Relaxed structures: CuCoNiS4

One point defect at a time was put into CuCoNiS4: S vacancy (next to 2 Co, 1 Cu and 1 Ni); Ni-on-S antisite (next to 1 Co, 1 Cu and 2 Ni); Cu vacancy. The perfect cell has 28 atoms. Its lattice was held, and the atoms relaxed.

CuCoNiS4 (Imma), relaxed in r2SCAN:
{"group": "Imma", "cell": {"a": 6.675, "b": 6.743, "c": 9.459}, "sites": [["Co", "4c", 0.25, 0.25, 0.25], ["Cu", "4e", 0, 0.25, 0.6274], ["Ni", "4a", 0, 0, 0], ["S", "8h", 0, 0.0268, 0.2396], ["S", "8i", 0.2273, 0.25, 0.0132]]}

CuCoNiS4 (Imma), relaxed in PBEsol:
{"group": "Imma", "cell": {"a": 6.61, "b": 6.673, "c": 9.369}, "sites": [["Co", "4c", 0.25, 0.25, 0.25], ["Cu", "4e", 0, 0.25, 0.6268], ["Ni", "4a", 0, 0, 0], ["S", "8h", 0, 0.028, 0.2397], ["S", "8i", 0.2269, 0.25, 0.0141]]}

A neutral S vacancy (next to 2 Co, 1 Cu and 1 Ni) in CuCoNiS4 (Imma), 28-atom cell, relaxed in r2SCAN:
27
Lattice="-6.6752 0 0 0 -6.7429 0 0 0 9.459" pbc="T T T"
S -5.169 -1.701 0.145
S -1.506 -1.701 0.145
Cu -3.338 -5.07 1.17
S 0 -0.248 2.244
Co -4.938 -1.621 2.325
Co -1.738 -1.621 2.325
S -3.338 -3.204 2.449
S -3.338 -0.151 2.453
Cu 0 -5.418 3.757
S -4.866 -1.699 4.561
S -1.809 -1.699 4.561
Ni -3.338 -3.361 4.725
Ni -3.338 -0.001 4.717
S -4.844 -5.055 4.868
S -1.831 -5.055 4.868
Cu 0 -1.649 5.905
S -3.338 -6.546 7.017
S -3.338 -3.528 7
Co -5.009 -5.03 7.106
Co -1.666 -5.03 7.106
S 0 -3.527 7.116
S 0 -6.542 7.196
Cu -3.338 -1.676 8.265
Ni 0 -6.742 9.45
S -5.189 -5.01 9.361
S -1.486 -5.01 9.361
Ni 0 -3.325 9.424

A neutral S vacancy (next to 2 Co, 1 Cu and 1 Ni) in CuCoNiS4 (Imma), 28-atom cell, relaxed in PBEsol:
27
Lattice="-6.6095 0 0 0 -6.673 0 0 0 9.3692" pbc="T T T"
S -5.116 -1.676 0.144
S -1.493 -1.676 0.144
Cu -3.305 -5.015 1.155
S 0 -0.262 2.222
Co -4.892 -1.608 2.292
Co -1.718 -1.608 2.292
S -3.305 -3.17 2.425
S -3.305 -0.155 2.426
Cu 0 -5.377 3.73
S -4.818 -1.689 4.502
S -1.792 -1.689 4.502
Ni -3.305 -3.335 4.684
Ni -3.305 -0.011 4.667
S -4.792 -5.009 4.836
S -1.817 -5.009 4.836
Cu 0 -1.622 5.844
S -3.305 -6.464 6.95
S -3.305 -3.496 6.935
Co -4.959 -4.972 7.047
Co -1.65 -4.972 7.047
S 0 -6.458 7.129
S 0 -3.491 7.062
Cu -3.305 -1.653 8.186
S -5.142 -4.953 9.268
S -1.468 -4.953 9.268
Ni 0 -3.276 9.341
Ni 0 -6.67 9.358

A neutral Ni-on-S antisite (next to 1 Co, 1 Cu and 2 Ni) in CuCoNiS4 (Imma), 28-atom cell, relaxed in r2SCAN:
28
Lattice="-6.6752 0 0 0 -6.7429 0 0 0 9.459" pbc="T T T"
Ni -0.036 -6.711 0.025
Ni -0.036 -3.403 0.025
Ni -5.135 -1.686 0.093
S -1.447 -1.686 0.128
Cu -3.359 -5.057 1.236
S -6.656 -3.174 2.246
S -6.656 -0.197 2.246
S -3.365 -3.172 2.436
Co -5.039 -1.686 2.4
Co -1.668 -1.686 2.352
S -3.365 -0.2 2.436
Cu -0.006 -5.057 3.51
S -4.868 -1.686 4.629
S -1.835 -1.686 4.59
Ni -3.354 -3.369 4.722
Ni -3.354 -0.002 4.722
S -4.866 -5.057 4.853
S -1.823 -5.057 4.859
Cu -0.025 -1.686 5.93
S -3.344 -6.556 7.003
S -3.344 -3.558 7.003
Co -5.013 -5.057 7.1
Co -1.671 -5.057 7.129
S -6.66 -6.579 7.233
S -6.66 -3.535 7.233
Cu -3.099 -1.686 8.123
S -5.175 -5.057 9.351
S -1.594 -5.057 9.357

A neutral Ni-on-S antisite (next to 1 Co, 1 Cu and 2 Ni) in CuCoNiS4 (Imma), 28-atom cell, relaxed in PBEsol:
28
Lattice="-6.6095 0 0 0 -6.673 0 0 0 9.3692" pbc="T T T"
Ni -0.034 -6.642 0.029
Ni -0.034 -3.368 0.029
Ni -5.066 -1.668 0.09
S -1.434 -1.668 0.133
Cu -3.325 -5.005 1.219
S -6.599 -3.135 2.231
S -6.599 -0.201 2.231
Co -1.656 -1.668 2.33
S -3.338 -3.129 2.41
Co -5.001 -1.668 2.381
S -3.338 -0.207 2.41
Cu -0.008 -5.005 3.483
S -1.824 -1.668 4.538
S -4.822 -1.668 4.578
Ni -3.322 -3.335 4.675
Ni -3.322 -0.002 4.675
S -4.815 -5.005 4.813
S -1.807 -5.005 4.826
Cu -0.031 -1.668 5.874
S -3.306 -6.478 6.932
S -3.306 -3.532 6.932
Co -4.957 -5.005 7.025
Co -1.646 -5.005 7.064
S -6.589 -6.503 7.165
S -6.589 -3.506 7.165
Cu -3.078 -1.668 8.051
S -5.121 -5.005 9.249
S -1.567 -5.005 9.262

A neutral Cu vacancy in CuCoNiS4 (Imma), 28-atom cell, relaxed in r2SCAN:
27
Lattice="-6.6752 0 0 0 -6.7429 0 0 0 9.459" pbc="T T T"
S -5.15 -1.686 0.131
S -1.525 -1.686 0.131
S 0 -3.195 2.26
S 0 -0.176 2.26
Co -4.983 -1.686 2.382
Co -1.692 -1.686 2.382
S -3.338 -3.192 2.476
S -3.338 -0.18 2.476
Cu 0 -5.057 3.512
S -4.848 -1.686 4.603
S -1.828 -1.686 4.603
Ni -3.338 -3.361 4.732
Ni -3.338 -0.01 4.732
S -4.853 -5.057 4.848
S -1.822 -5.057 4.848
Cu 0 -1.686 5.926
S -3.338 -6.561 7.012
S -3.338 -3.553 7.012
Co -5.019 -5.057 7.1
Co -1.656 -5.057 7.1
S 0 -6.565 7.186
S 0 -3.549 7.186
Cu -3.338 -1.686 8.26
S -5.189 -5.057 9.324
S -1.486 -5.057 9.324
Ni 0 -6.735 9.44
Ni 0 -3.379 9.44

A neutral Cu vacancy in CuCoNiS4 (Imma), 28-atom cell, relaxed in PBEsol:
27
Lattice="-6.6095 0 0 0 -6.673 0 0 0 9.3692" pbc="T T T"
S -5.104 -1.668 0.138
S -1.506 -1.668 0.138
S 0 -3.152 2.241
S 0 -0.185 2.241
S -3.305 -3.15 2.449
Co -4.937 -1.668 2.359
Co -1.672 -1.668 2.359
S -3.305 -0.187 2.449
Cu 0 -5.005 3.488
S -4.797 -1.668 4.551
S -1.812 -1.668 4.551
Ni -3.305 -3.326 4.688
Ni -3.305 -0.011 4.688
S -4.803 -5.005 4.811
S -1.807 -5.005 4.811
Cu 0 -1.668 5.864
S -3.305 -6.484 6.943
S -3.305 -3.526 6.943
Co -4.971 -5.005 7.03
Co -1.639 -5.005 7.03
S 0 -6.488 7.118
S 0 -3.521 7.118
Cu -3.305 -1.668 8.183
S -5.134 -5.005 9.229
S -1.476 -5.005 9.229
Ni 0 -6.668 9.351
Ni 0 -3.341 9.351
